Relaxed structures: Hf6CN5

In Hf6CN5, every Hf atom was replaced by Ti or Zr. Each began in the structure of Hf6CN5, and the atoms and the lattice relaxed within its symmetry.

Ti6CN5 (P-3m1), held on the lattice of Hf6CN5, relaxed in PBE (VASP):
{"group": "P-3m1", "cell": {"a": 3.222, "c": 15.769}, "sites": [["C", "1b", 0, 0, 0.5], ["N", "1a", 0, 0, 0], ["N", "2d", "1/3", "2/3", 0.1654], ["N", "2d", "1/3", "2/3", 0.6712], ["Ti", "2c", 0, 0, 0.2483], ["Ti", "2d", "1/3", "2/3", 0.419], ["Ti", "2d", "1/3", "2/3", 0.9163]]}
